Relaxed structures from a DFT study of interstitial Zn in Sc2O3 (Ia-3)

They can include metastable forms and reference structures, such as a clean host or a free molecule. Learned potentials proposed many of the starting structures, and made any amorphous part.

A periodic cell (O48Sc32Zn), relaxed in r2SCAN:
81
Lattice="0 0 -9.8336 0 9.8336 0 9.8336 0 0" pbc="T T T"
Sc 7.377 2.1 -9.81
Sc 4.865 4.938 -9.824
Sc 2.417 7.76 -9.78
O 3.637 1.377 -8.965
O 6.273 3.62 -8.906
O 1.28 6.263 -8.817
O 8.495 8.452 -8.821
O 1.551 9.328 -8.681
O 0.912 3.512 -8.55
O 8.873 1.349 -8.529
O 8.412 5.662 -8.516
O 5.819 6.302 -8.521
O 4.054 8.462 -8.535
O 6.208 0.923 -8.423
O 3.596 4.003 -8.433
Sc 4.941 2.509 -7.746
Sc 9.534 7.021 -7.544
Sc 3.119 0.131 -7.444
Sc 2.057 4.88 -7.356
Sc 6.934 4.869 -7.349
Sc 7.683 9.777 -7.348
Sc 9.806 2.438 -7.027
Sc 4.889 7.375 -6.986
Zn 1.028 8.918 -6.837
O 1.362 0.988 -6.363
O 8.495 3.946 -6.291
O 3.539 5.883 -6.311
O 6.143 8.905 -6.278
O 4.043 1.458 -6.178
O 5.81 3.533 -6.189
O 0.788 6.086 -6.149
O 8.658 8.29 -6.141
O 8.438 1.233 -5.843
O 1.361 3.567 -5.832
O 6.248 6.184 -5.833
O 3.577 8.584 -5.811
Sc 2.296 7.107 -5.029
Sc 4.915 0.003 -4.87
Sc 2.445 2.089 -4.903
Sc 7.325 2.784 -4.915
Sc 4.826 4.934 -4.897
Sc 9.8 4.801 -4.824
Sc 7.273 7.655 -4.83
Sc 9.738 9.801 -4.76
O 3.474 3.633 -3.965
O 6.307 1.288 -3.942
O 8.387 6.143 -3.932
O 1.354 8.542 -3.865
O 0.905 1.382 -3.63
O 8.809 3.444 -3.594
O 3.931 6.332 -3.624
O 5.804 8.46 -3.57
O 3.607 0.95 -3.49
O 6.151 3.979 -3.529
O 1.249 5.85 -3.521
O 8.498 8.839 -3.446
Sc 4.886 2.474 -2.792
Sc 9.807 7.324 -2.764
Sc 2.777 4.95 -2.469
Sc 7.001 0.005 -2.432
Sc 7.664 4.881 -2.434
Sc 2.1 9.829 -2.42
Sc 9.812 2.442 -2.09
Sc 4.853 7.367 -2.099
O 8.526 0.935 -1.386
O 1.265 3.988 -1.406
O 6.157 5.856 -1.386
O 3.611 8.896 -1.363
O 5.856 1.411 -1.281
O 3.951 3.548 -1.289
O 8.848 6.283 -1.27
O 0.907 8.395 -1.254
O 1.373 1.312 -0.97
O 8.425 3.605 -0.928
O 3.463 6.217 -0.905
O 6.318 8.54 -0.918
Sc 4.95 0.004 -0.033
Sc 2.435 2.813 -0.018
Sc 9.819 4.9 -0.026
Sc 7.335 6.998 -0.002
Sc 9.812 9.809 -0.015

A periodic cell (O48Sc32Zn), relaxed in r2SCAN:
81
Lattice="0 0 -9.8336 0 9.8336 0 9.8336 0 0" pbc="T T T"
Sc 4.921 4.924 -9.818
Sc 2.451 7.731 -9.828
Sc 4.942 9.804 -9.806
Sc 9.825 9.818 -9.829
O 3.542 1.282 -8.896
O 6.304 3.64 -8.905
O 1.405 6.201 -8.892
O 8.36 8.517 -8.875
O 8.522 5.687 -8.678
O 8.91 1.424 -8.552
O 0.962 3.507 -8.566
O 5.877 6.387 -8.516
O 3.95 8.437 -8.523
O 6.225 0.966 -8.439
O 3.634 3.986 -8.434
O 1.274 8.907 -8.445
Sc 4.921 2.463 -7.73
Sc 0.028 7.339 -7.686
Sc 2.785 0.022 -7.377
Sc 2.089 4.898 -7.388
Sc 7.784 0.165 -7.335
Sc 7.059 4.884 -7.332
Zn 7.418 7.326 -7.35
Sc 0.035 2.491 -7.023
Sc 4.751 7.337 -6.963
O 6.229 8.878 -6.386
O 1.308 0.988 -6.303
O 8.554 3.979 -6.309
O 3.545 5.825 -6.291
O 3.992 1.391 -6.208
O 5.854 3.509 -6.199
O 0.934 6.31 -6.195
O 9.079 8.684 -6.229
O 1.4 3.639 -5.853
O 8.46 1.369 -5.824
O 3.491 8.553 -5.84
O 6.068 6.224 -5.676
Sc 0.016 0.059 -4.874
Sc 2.473 2.111 -4.908
Sc 7.361 2.823 -4.898
Sc 4.855 4.877 -4.9
Sc 9.818 4.931 -4.932
Sc 2.424 7.022 -4.881
Sc 7.415 7.683 -4.902
Sc 4.932 9.828 -4.923
O 6.315 1.28 -3.985
O 8.44 6.194 -3.984
O 1.411 8.565 -3.951
O 3.487 3.6 -3.919
O 0.994 1.428 -3.597
O 8.896 3.515 -3.64
O 3.928 6.304 -3.608
O 5.842 8.444 -3.644
O 3.651 0.91 -3.527
O 6.184 3.951 -3.507
O 1.276 5.853 -3.518
O 8.547 8.892 -3.514
Sc 4.912 2.437 -2.788
Sc 0.017 7.388 -2.828
Sc 7.728 4.881 -2.492
Sc 7.018 9.825 -2.468
Sc 2.125 0.006 -2.439
Sc 2.803 4.911 -2.442
Sc 0.005 2.444 -2.11
Sc 4.895 7.377 -2.132
O 8.54 0.923 -1.392
O 1.316 3.925 -1.425
O 6.196 5.838 -1.425
O 8.926 6.289 -1.372
O 3.633 8.896 -1.374
O 5.853 1.372 -1.281
O 4.005 3.531 -1.264
O 0.927 8.433 -1.281
O 8.444 3.609 -0.985
O 6.312 8.523 -0.968
O 1.386 1.264 -0.909
O 3.525 6.21 -0.922
Sc 7.415 6.964 -0.173
Sc 0.035 4.899 -0.056
Sc 7.371 2.129 -0.021
Sc 2.475 2.79 -0.005

A periodic cell (O48Sc32Zn, charge -2), relaxed in r2SCAN:
81
Lattice="0 0 -9.8336 0 9.8336 0 9.8336 0 0" pbc="T T T"
Sc 2.472 7.722 -9.832
Sc 4.978 9.767 -9.77
O 8.646 8.494 -9.089
O 3.537 1.268 -8.885
O 6.306 3.577 -8.911
O 1.412 6.188 -8.906
O 8.907 1.408 -8.562
O 0.942 3.503 -8.565
O 8.494 5.675 -8.639
O 5.669 6.104 -8.486
O 3.952 8.435 -8.528
O 6.217 0.964 -8.44
O 3.615 3.925 -8.434
O 1.338 8.912 -8.445
Sc 4.916 2.441 -7.721
Sc 0.037 7.338 -7.725
Sc 2.798 0.017 -7.359
Sc 7.722 0.02 -7.418
Sc 2.119 4.899 -7.387
Zn 7.382 7.354 -7.39
Sc 7.018 4.87 -7.33
Sc 9.83 2.466 -7.027
Sc 4.896 7.424 -7.017
O 1.302 0.989 -6.313
O 8.53 3.945 -6.311
O 3.582 5.838 -6.306
O 9.098 8.647 -6.256
O 3.967 1.413 -6.181
O 5.839 3.499 -6.185
O 0.968 6.312 -6.22
O 6.245 9.097 -6.107
O 1.377 3.647 -5.864
O 8.443 1.333 -5.835
O 3.505 8.562 -5.843
O 6.104 6.251 -5.651
Sc 9.769 4.981 -4.983
Sc 4.904 0.001 -4.86
Sc 9.832 0.053 -4.903
Sc 2.451 2.136 -4.91
Sc 7.362 2.793 -4.897
Sc 4.862 4.905 -4.917
Sc 2.447 7.026 -4.919
Sc 7.419 7.724 -4.901
O 8.437 6.22 -3.952
O 1.414 8.564 -3.971
O 6.312 1.301 -3.925
O 3.484 3.625 -3.942
O 0.969 1.43 -3.623
O 8.886 3.537 -3.648
O 3.925 6.312 -3.612
O 5.834 8.445 -3.582
O 3.622 0.97 -3.483
O 6.184 3.97 -3.502
O 1.268 5.864 -3.54
O 8.559 8.907 -3.51
Sc 4.914 2.453 -2.779
Sc 0.017 7.388 -2.802
Sc 2.131 0.004 -2.452
Sc 2.779 4.914 -2.461
Sc 7.725 4.918 -2.474
Sc 7.027 9.83 -2.449
Sc 0.002 2.465 -2.134
Sc 4.899 7.361 -2.12
O 8.566 0.945 -1.414
O 1.29 3.95 -1.426
O 6.189 5.84 -1.411
O 3.647 8.885 -1.378
O 5.862 1.377 -1.267
O 3.947 3.49 -1.288
O 8.917 6.304 -1.337
O 0.989 8.434 -1.302
O 1.43 1.292 -0.969
O 8.435 3.614 -0.987
O 6.313 8.53 -0.969
O 3.506 6.184 -0.942
Sc 0.051 0.01 0.001
Sc 7.388 2.114 -0.017
Sc 2.461 2.783 -0.002
Sc 0.005 4.915 -0.048
Sc 4.919 4.867 -0.006
Sc 7.34 7.024 -0.045

A periodic cell (O48Sc32Zn, charge -2), relaxed in r2SCAN:
81
Lattice="0 0 -9.8336 0 9.8336 0 9.8336 0 0" pbc="T T T"
Sc 0.102 0.109 -9.766
Sc 0.05 4.926 -9.828
O 3.724 1.246 -9.088
O 6.304 3.634 -8.914
O 1.43 6.242 -8.914
O 8.477 8.579 -8.914
O 3.517 3.956 -8.717
O 5.86 6.328 -8.571
O 3.996 8.418 -8.571
O 6.247 0.917 -8.464
O 8.854 1.41 -8.519
O 1.319 8.86 -8.459
O 8.525 5.922 -8.446
O 0.541 3.885 -8.249
Zn 2.246 2.482 -7.913
Sc 4.911 2.467 -7.735
Sc 0.005 7.393 -7.749
Sc 2.805 0.006 -7.427
Sc 7.04 4.918 -7.409
Sc 7.726 9.82 -7.386
Sc 2.05 4.941 -7.317
Sc 9.8 2.424 -6.96
Sc 4.913 7.36 -7.045
O 4.182 1.211 -6.262
O 8.455 3.998 -6.256
O 3.63 5.837 -6.345
O 6.218 8.84 -6.339
O 1.298 0.718 -6.175
O 5.832 3.522 -6.241
O 0.92 6.332 -6.196
O 8.877 8.408 -6.211
O 6.314 6.189 -5.884
O 3.525 8.491 -5.866
O 8.411 1.262 -5.84
O 1.202 3.617 -5.586
Sc 2.505 2.122 -5.096
Sc 4.906 4.89 -4.973
Sc 7.36 2.812 -4.932
Sc 9.762 4.936 -4.904
Sc 2.446 7.019 -4.938
Sc 7.379 7.699 -4.928
Sc 4.924 9.766 -4.932
Sc 9.819 9.816 -4.883
O 6.342 1.252 -4
O 3.547 3.612 -4.048
O 1.378 8.49 -3.988
O 8.391 6.213 -3.928
O 0.916 1.367 -3.651
O 3.986 6.31 -3.67
O 3.635 0.921 -3.589
O 8.846 3.512 -3.606
O 6.218 3.984 -3.578
O 5.893 8.403 -3.638
O 1.274 5.86 -3.506
O 8.546 8.858 -3.498
Sc 4.956 2.426 -2.908
Sc 9.829 7.371 -2.776
Sc 2.129 9.784 -2.558
Sc 7.069 0.001 -2.468
Sc 2.831 4.93 -2.53
Sc 7.711 4.903 -2.443
Sc 0.017 2.449 -2.157
Sc 4.947 7.362 -2.143
O 4.196 3.654 -1.48
O 8.578 0.954 -1.383
O 1.361 3.919 -1.397
O 6.222 5.877 -1.409
O 3.676 8.887 -1.448
O 5.884 1.383 -1.329
O 8.901 6.308 -1.283
O 0.961 8.438 -1.294
O 1.442 1.216 -1.094
O 3.519 6.223 -1.002
O 6.379 8.528 -0.988
O 8.47 3.634 -0.941
Sc 2.725 2.578 -0.466
Sc 7.391 2.116 -0.008
Sc 4.893 4.937 -0.03
Sc 7.413 7.032 -0.009
Sc 2.473 7.728 -0.042
Sc 5.016 9.764 -0.019

A periodic cell (O48Sc32Zn, charge +2), relaxed in HSE06:
81
Lattice="0 0 -9.8336 0 9.8336 0 9.8336 0 0" pbc="T T T"
O 3.394 1.295 -8.865
O 6.303 3.618 -8.902
O 1.383 6.198 -8.89
O 8.397 8.488 -8.899
Zn 1.222 1.22 -8.619
O 8.98 1.324 -8.569
O 6.198 0.948 -8.457
O 0.975 3.393 -8.543
O 3.632 3.992 -8.497
O 8.55 5.824 -8.45
O 5.861 6.294 -8.548
O 3.981 8.427 -8.529
O 1.271 8.979 -8.515
Sc 4.908 2.467 -7.726
Sc 9.823 7.348 -7.728
Sc 2.114 4.908 -7.372
Sc 7 4.916 -7.383
Sc 7.724 9.821 -7.373
Sc 2.941 9.711 -7.268
Sc 4.947 7.335 -7.016
Sc 9.712 2.571 -6.899
O 1.296 0.974 -6.446
O 8.492 4.027 -6.26
O 3.619 5.832 -6.32
O 6.218 8.887 -6.313
O 3.992 1.342 -6.208
O 5.832 3.52 -6.221
O 0.937 6.303 -6.221
O 8.9 8.454 -6.226
O 8.429 1.31 -5.86
O 6.303 6.201 -5.864
O 1.343 3.632 -5.848
O 3.58 8.491 -5.812
Sc 2.468 2.113 -4.932
Sc 7.336 2.823 -4.894
Sc 4.913 4.913 -4.926
Sc 9.824 4.941 -4.895
Sc 2.457 7 -4.923
Sc 7.373 7.722 -4.926
Sc 4.945 9.823 -4.898
Sc 9.82 9.821 -4.926
O 6.294 1.291 -3.978
O 3.52 3.618 -4.008
O 8.436 6.208 -3.978
O 1.389 8.549 -4.015
O 0.949 1.383 -3.642
O 8.889 3.526 -3.622
O 3.976 6.301 -3.638
O 5.862 8.436 -3.63
O 3.618 0.937 -3.537
O 6.202 3.975 -3.538
O 1.292 5.86 -3.545
O 8.544 8.9 -3.543
Sc 9.826 7.348 -2.86
Sc 4.916 2.456 -2.84
Sc 2.824 4.945 -2.503
Sc 7.723 4.912 -2.467
Sc 2.113 9.823 -2.491
Sc 6.979 9.826 -2.491
Sc 9.823 2.466 -2.115
Sc 4.913 7.373 -2.117
O 8.489 0.941 -1.442
O 1.311 3.979 -1.411
O 6.209 5.861 -1.404
O 0.941 8.397 -1.352
O 3.613 8.9 -1.385
O 5.824 1.39 -1.289
O 4.028 3.579 -1.348
O 8.9 6.295 -1.296
O 3.527 6.217 -0.952
O 1.325 1.27 -0.86
O 8.455 3.612 -0.94
O 6.297 8.544 -0.939
Sc 9.595 9.594 -0.245
Sc 2.572 2.94 -0.127
Sc 7.349 2.112 -0.016
Sc 4.942 4.944 -0.016
Sc 9.822 4.913 -0.02
Sc 7.349 6.978 -0.014
Sc 2.467 7.723 -0.018
Sc 4.913 9.818 -0.018

A periodic cell (O48Sc32Zn, charge +1, net moment 1 μB), relaxed in HSE06:
81
Lattice="0 0 -9.8336 0 9.8336 0 9.8336 0 0" pbc="T T T"
O 3.64 1.314 -8.955
O 6.316 3.633 -8.901
O 1.391 6.264 -8.882
O 8.38 8.488 -8.888
Zn 1.129 1.13 -8.71
O 8.964 1.314 -8.599
O 0.887 3.638 -8.525
O 3.626 4.002 -8.453
O 5.847 6.299 -8.539
O 3.976 8.453 -8.524
O 1.239 8.963 -8.525
O 6.265 0.956 -8.448
O 8.54 5.86 -8.444
Sc 4.949 2.469 -7.741
Sc 9.823 7.372 -7.716
Sc 7.744 0.003 -7.36
Sc 2.099 4.949 -7.37
Sc 7.023 4.925 -7.37
Sc 2.922 0 -7.309
Sc 4.929 7.366 -7.013
Sc 0.001 2.532 -6.917
O 8.533 4.011 -6.278
O 3.627 5.862 -6.301
O 6.221 8.9 -6.31
O 1.314 0.886 -6.201
O 4.002 1.385 -6.214
O 5.863 3.539 -6.213
O 0.938 6.316 -6.206
O 8.9 8.456 -6.203
O 8.454 1.316 -5.865
O 6.306 6.214 -5.858
O 1.387 3.626 -5.838
O 3.561 8.533 -5.829
Sc 0.002 0.001 -4.886
Sc 4.936 0 -4.912
Sc 2.47 2.098 -4.892
Sc 7.367 2.826 -4.911
Sc 0.001 4.927 -4.904
Sc 4.917 4.917 -4.922
Sc 2.47 7.023 -4.915
Sc 7.375 7.726 -4.923
O 6.299 1.301 -3.993
O 3.539 3.626 -3.977
O 8.443 6.198 -3.99
O 1.396 8.54 -3.979
O 0.958 1.391 -3.575
O 8.902 3.528 -3.619
O 3.981 6.305 -3.625
O 5.85 8.443 -3.64
O 3.634 0.938 -3.524
O 6.214 3.98 -3.534
O 1.301 5.846 -3.54
O 8.536 8.878 -3.507
Sc 0 7.334 -2.866
Sc 4.924 2.469 -2.817
Sc 6.974 0 -2.504
Sc 2.827 4.928 -2.473
Sc 7.727 4.915 -2.465
Sc 2.124 9.823 -2.468
Sc 0.004 2.479 -2.095
Sc 4.917 7.374 -2.113
O 8.489 0.952 -1.459
O 1.317 3.974 -1.385
O 6.199 5.848 -1.397
O 0.953 8.379 -1.351
O 3.637 8.9 -1.383
O 5.861 1.396 -1.298
O 4.012 3.56 -1.306
O 8.878 6.331 -1.304
O 6.333 8.536 -0.961
O 1.315 1.239 -0.875
O 8.457 3.636 -0.939
O 3.53 6.22 -0.939
Sc 9.537 9.535 -0.304
Sc 4.954 0.001 -0.004
Sc 7.373 2.123 -0.015
Sc 2.533 2.921 -0.005
Sc 4.928 4.936 -0.005
Sc 0.002 4.953 -0.004
Sc 7.335 6.973 -0.007
Sc 2.481 7.743 -0.003

A periodic cell (O48Sc32Zn), relaxed in HSE06:
81
Lattice="0 0 -9.8336 0 9.8336 0 9.8336 0 0" pbc="T T T"
Sc 2.473 7.754 -9.83
Sc 2.487 2.892 -9.739
O 3.752 1.346 -9.002
O 6.323 3.639 -8.904
O 1.396 6.282 -8.885
O 8.36 8.481 -8.89
Zn 1.11 1.114 -8.727
O 8.925 1.291 -8.642
O 0.839 3.752 -8.493
O 8.529 5.875 -8.451
O 5.832 6.303 -8.539
O 3.963 8.475 -8.526
O 1.198 8.925 -8.548
O 6.283 0.953 -8.444
O 3.622 4.012 -8.428
Sc 4.971 2.472 -7.75
Sc 9.822 7.381 -7.721
Sc 7.754 0.009 -7.367
Sc 2.892 0.101 -7.355
Sc 7.035 4.926 -7.367
Sc 2.09 4.97 -7.366
Sc 4.909 7.389 -7.014
Sc 0.1 2.487 -6.946
O 8.545 4.011 -6.287
O 3.629 5.875 -6.291
O 6.219 8.904 -6.314
O 4.012 1.411 -6.219
O 5.876 3.549 -6.211
O 0.935 6.323 -6.2
O 8.895 8.452 -6.198
O 1.346 0.839 -6.088
O 8.477 1.313 -5.877
O 6.302 6.221 -5.86
O 1.412 3.622 -5.827
O 3.552 8.544 -5.829
Sc 0.002 0.003 -4.868
Sc 4.922 0.001 -4.929
Sc 2.475 2.088 -4.87
Sc 7.388 2.824 -4.93
Sc 0.002 4.912 -4.917
Sc 4.919 4.918 -4.921
Sc 2.474 7.034 -4.913
Sc 7.371 7.726 -4.928
O 6.304 1.3 -4.007
O 3.55 3.628 -3.964
O 8.44 6.189 -4.001
O 1.389 8.529 -3.964
O 0.955 1.395 -3.557
O 8.906 3.524 -3.621
O 3.979 6.3 -3.618
O 5.839 8.441 -3.65
O 3.64 0.935 -3.516
O 6.221 3.978 -3.538
O 1.301 5.831 -3.536
O 8.526 8.861 -3.498
Sc -0.001 7.321 -2.873
Sc 4.927 2.472 -2.805
Sc 2.825 4.909 -2.45
Sc 7.726 4.91 -2.469
Sc 2.121 9.821 -2.459
Sc 6.967 9.833 -2.517
Sc 0.01 2.472 -2.085
Sc 4.911 7.37 -2.114
O 8.482 0.949 -1.478
O 1.314 3.961 -1.363
O 6.19 5.838 -1.4
O 0.95 8.359 -1.359
O 3.642 8.895 -1.387
O 5.876 1.389 -1.309
O 4.011 3.551 -1.294
O 8.862 6.34 -1.314
O 6.341 8.525 -0.977
O 1.292 1.196 -0.914
O 8.453 3.641 -0.945
O 3.526 6.218 -0.934
Sc 9.523 9.519 -0.318
Sc 4.971 0 -0.002
Sc 7.382 2.12 -0.017
Sc 4.912 4.922 -0.004
Sc 0.004 4.971 -0.005
Sc 7.323 6.965 -0.007

A periodic cell (O48Sc32Zn, charge -1, net moment 1 μB), relaxed in HSE06:
81
Lattice="0 0 -9.8336 0 9.8336 0 9.8336 0 0" pbc="T T T"
Sc 7.351 7.028 -9.828
Sc 2.458 7.716 -9.819
Sc 2.349 2.711 -9.72
O 3.619 1.264 -8.955
O 6.228 3.66 -8.915
O 1.368 6.196 -8.915
O 8.444 8.565 -8.912
O 8.568 1.705 -8.643
O 0.846 3.668 -8.585
O 4.09 8.387 -8.566
O 6.157 0.921 -8.47
O 8.511 5.859 -8.453
O 5.837 6.289 -8.545
O 3.562 3.944 -8.437
O 1.461 8.689 -8.305
Sc 4.92 2.448 -7.759
Sc 9.818 7.358 -7.706
Zn 0.772 0.53 -7.586
Sc 7.77 0.073 -7.394
Sc 2.072 4.907 -7.377
Sc 6.954 4.945 -7.386
Sc 3.129 9.764 -7.351
Sc 9.562 2.715 -7.218
Sc 4.963 7.346 -6.989
O 3.607 5.82 -6.305
O 6.248 8.9 -6.303
O 4.08 1.378 -6.208
O 5.834 3.539 -6.225
O 8.441 4.123 -6.24
O 0.936 6.273 -6.195
O 8.879 8.39 -6.16
O 1.659 0.391 -5.895
O 1.296 3.525 -5.912
O 8.449 1.371 -5.839
O 6.282 6.2 -5.834
O 3.671 8.444 -5.788
Sc 2.433 2.034 -4.937
Sc 7.345 2.834 -4.905
Sc 4.872 4.89 -4.922
Sc 9.831 4.906 -4.889
Sc 2.456 7.019 -4.902
Sc 7.383 7.719 -4.919
Sc 4.962 9.813 -4.891
Sc 9.816 9.821 -4.871
O 6.304 1.292 -3.975
O 3.485 3.601 -3.993
O 8.446 6.209 -3.967
O 1.383 8.481 -3.876
O 0.906 1.404 -3.613
O 8.86 3.543 -3.633
O 3.96 6.275 -3.619
O 5.86 8.428 -3.614
O 3.614 0.92 -3.529
O 6.164 3.975 -3.522
O 1.281 5.824 -3.514
O 8.534 8.873 -3.495
Sc 4.862 2.447 -2.821
Sc 9.829 7.374 -2.788
Sc 7.681 4.944 -2.476
Sc 7.008 9.823 -2.472
Sc 2.789 4.871 -2.443
Sc 2.091 9.823 -2.445
Sc 9.807 2.49 -2.129
Sc 4.893 7.357 -2.113
O 8.495 0.994 -1.44
O 5.792 1.349 -1.353
O 1.262 3.964 -1.386
O 6.164 5.852 -1.383
O 3.608 8.862 -1.397
O 3.944 3.499 -1.284
O 8.839 6.343 -1.299
O 0.908 8.463 -1.23
O 1.344 1.291 -0.991
O 8.394 3.688 -0.997
O 6.315 8.526 -0.969
O 3.491 6.19 -0.949
Sc 9.738 0.081 -0.058
Sc 7.242 2.207 -0.114
Sc 9.815 4.974 -0.056
Sc 4.84 4.906 -0.008
Sc 4.946 9.817 -0.028

A periodic cell (O48Sc32Zn, charge -2), relaxed in HSE06:
81
Lattice="0 0 -9.8336 0 9.8336 0 9.8336 0 0" pbc="T T T"
Sc 7.352 7.028 -9.826
Sc 2.463 7.722 -9.83
Sc 2.281 2.647 -9.626
O 3.666 1.266 -8.975
O 6.235 3.665 -8.917
O 1.372 6.204 -8.925
O 8.424 8.556 -8.933
O 8.597 1.715 -8.66
O 0.812 3.703 -8.554
O 4.112 8.393 -8.579
O 6.184 0.928 -8.478
O 8.508 5.875 -8.454
O 5.833 6.285 -8.544
O 3.549 3.933 -8.428
O 1.5 8.677 -8.313
Sc 4.938 2.45 -7.768
Sc 9.817 7.412 -7.71
Zn 0.773 0.499 -7.558
Sc 7.809 0.068 -7.388
Sc 2.055 4.921 -7.38
Sc 6.966 4.95 -7.387
Sc 3.136 9.796 -7.381
Sc 9.589 2.652 -7.184
Sc 4.962 7.356 -6.991
O 8.448 4.116 -6.251
O 3.603 5.82 -6.307
O 6.237 8.895 -6.301
O 4.102 1.388 -6.216
O 5.831 3.55 -6.229
O 0.939 6.285 -6.195
O 8.829 8.31 -6.133
O 1.707 0.384 -5.876
O 1.297 3.532 -5.892
O 8.375 1.372 -5.803
O 6.273 6.195 -5.832
O 3.67 8.44 -5.791
Sc 2.438 2.033 -4.943
Sc 7.336 2.844 -4.908
Sc 4.863 4.892 -4.924
Sc 9.824 4.912 -4.897
Sc 2.457 7.019 -4.904
Sc 7.362 7.708 -4.904
Sc 4.96 9.815 -4.9
Sc 9.812 9.811 -4.948
O 6.29 1.299 -3.966
O 3.484 3.602 -3.991
O 8.438 6.204 -3.959
O 1.378 8.471 -3.887
O 0.893 1.404 -3.637
O 8.856 3.549 -3.634
O 3.957 6.273 -3.617
O 5.844 8.437 -3.609
O 3.608 0.922 -3.532
O 6.156 3.982 -3.521
O 1.276 5.819 -3.511
O 8.531 8.873 -3.5
Sc 4.857 2.448 -2.816
Sc 9.823 7.386 -2.788
Sc 7.678 4.944 -2.473
Sc 2.076 9.822 -2.462
Sc 7.021 9.83 -2.478
Sc 2.782 4.857 -2.429
Sc 9.812 2.486 -2.141
Sc 4.892 7.358 -2.113
O 8.504 0.998 -1.436
O 5.804 1.35 -1.355
O 1.257 3.957 -1.367
O 6.159 5.85 -1.383
O 3.611 8.866 -1.408
O 3.969 3.513 -1.296
O 8.836 6.346 -1.301
O 0.911 8.466 -1.231
O 1.351 1.292 -1.023
O 8.392 3.691 -1.002
O 3.492 6.189 -0.951
O 6.321 8.523 -0.983
Sc 7.253 2.205 -0.114
Sc 9.762 0.114 -0.005
Sc 4.827 4.894 -0.009
Sc 9.814 4.981 -0.046
Sc 4.969 9.815 -0.034

A periodic cell (O48Sc32Zn, charge +2), relaxed in DD-RSH-CAM:
81
Lattice="0 0 -9.8336 0 9.8336 0 9.8336 0 0" pbc="T T T"
O 3.391 1.3 -8.862
O 6.297 3.615 -8.9
O 1.376 6.2 -8.889
O 8.405 8.486 -8.903
Zn 1.224 1.222 -8.617
O 8.987 1.317 -8.565
O 6.2 0.949 -8.463
O 0.979 3.391 -8.539
O 3.63 3.992 -8.502
O 8.546 5.827 -8.455
O 5.865 6.289 -8.546
O 3.979 8.435 -8.527
O 1.275 8.986 -8.522
Sc 4.909 2.468 -7.723
Sc 9.822 7.348 -7.727
Sc 2.116 4.909 -7.371
Sc 7.002 4.915 -7.382
Sc 7.725 9.821 -7.374
Sc 2.943 9.714 -7.269
Sc 4.947 7.335 -7.018
Sc 9.715 2.571 -6.896
O 1.301 0.977 -6.449
O 8.492 4.021 -6.256
O 3.617 5.835 -6.314
O 6.222 8.885 -6.308
O 3.991 1.336 -6.21
O 5.835 3.525 -6.223
O 0.939 6.298 -6.224
O 8.897 8.457 -6.23
O 8.437 1.312 -5.861
O 6.297 6.203 -5.867
O 1.338 3.63 -5.848
O 3.584 8.491 -5.819
Sc 2.469 2.115 -4.931
Sc 7.335 2.821 -4.894
Sc 4.912 4.912 -4.927
Sc 9.823 4.941 -4.894
Sc 2.458 7.002 -4.924
Sc 7.372 7.721 -4.925
Sc 4.946 9.822 -4.898
Sc 9.819 9.818 -4.927
O 6.289 1.294 -3.975
O 3.525 3.616 -4.005
O 8.442 6.21 -3.977
O 1.384 8.546 -4.012
O 0.95 1.376 -3.64
O 8.886 3.53 -3.619
O 1.294 5.864 -3.551
O 3.972 6.296 -3.636
O 5.863 8.442 -3.628
O 3.615 0.939 -3.542
O 6.203 3.971 -3.543
O 8.541 8.897 -3.549
Sc 9.826 7.347 -2.859
Sc 4.915 2.457 -2.837
Sc 2.822 4.945 -2.504
Sc 7.721 4.912 -2.468
Sc 2.113 9.823 -2.491
Sc 6.981 9.826 -2.491
Sc 9.822 2.464 -2.115
Sc 4.914 7.372 -2.119
O 8.487 0.937 -1.434
O 1.313 3.978 -1.403
O 6.211 5.862 -1.399
O 0.938 8.405 -1.354
O 3.609 8.897 -1.381
O 5.826 1.385 -1.292
O 4.022 3.583 -1.347
O 8.897 6.289 -1.299
O 3.531 6.22 -0.954
O 1.319 1.274 -0.853
O 8.459 3.608 -0.943
O 6.291 8.541 -0.942
Sc 9.6 9.599 -0.24
Sc 2.571 2.943 -0.124
Sc 7.349 2.112 -0.017
Sc 4.942 4.945 -0.017
Sc 9.818 4.912 -0.021
Sc 7.348 6.979 -0.015
Sc 2.465 7.724 -0.019
Sc 4.912 9.818 -0.021
